Orthorhombic TaNb7P8 from first principles

This crystal was modelled from TaNb7N8 (Fmm2; itself made from NbN by substitution) by replacing N by P.

Method
The geometry is from PBEsol (VASP, 520 eV cutoff) under symmetry constraints. Values from the machine-learned potential MACE-MPA-0 follow a separate relaxation.

Computing times, on virtual CPUs of a shared server
Method | k-points | One run
PBEsol (VASP) | 7×7×7 | 3.7 min on 8 CPUs
revTPSS (VASP) | 7×7×7 | 4 min on 16 CPUs
MACE-MPA-0 | n/a | under 1 s on 1 CPU
One run is the wall time to compute the 16-atom cell from scratch, at fixed geometry with those k-points, plus any analysis of its bands, orbitals and charges, which differs between methods.

The density of states is a broadened average over interpolated bands, and can be 20% or more from the value at the Fermi level itself. The formation energy's elemental references include orthorhombic P.

Structure
The crystal is orthorhombic (Fmm2). Its primitive cell in extended XYZ format, in Å:
16
Lattice="0 6.644 -5.6967 -3.2888 0 -5.6967 -3.2888 6.644 0" pbc="T T T"
P -3.289 1.662 -6.171
P -1.644 1.661 -3.323
P -4.933 8.305 -9.02
P -3.289 8.307 -6.171
P -3.289 4.981 -6.171
P -1.645 4.983 -3.323
P -4.933 11.627 -9.02
P -3.289 11.626 -6.171
Nb -4.93 6.644 -5.224
Nb -1.647 6.644 -5.224
Nb -3.289 6.644 -8.067
Nb -3.289 3.323 -8.071
Nb -1.644 3.322 -5.222
Nb -4.933 9.966 -10.918
Nb -3.289 9.965 -8.071
Ta -3.289 6.644 -2.373

Properties
Method | Formation energy (eV/atom) | Volume per atom (Å³) | Bulk modulus (GPa) | Density of states within 0.4 eV of E_F (states/eV per atom)
PBEsol | −1.083 | 15.56 | n/a | 0.28
MACE-MPA-0 | −0.986 | 15.50 | 197 | n/a

It has no band gap in PBEsol, and the states at the Fermi level are mainly Nb d.

Stability
At 0 K, MACE-MPA-0 finds no imaginary vibration in a supercell of 32 atoms.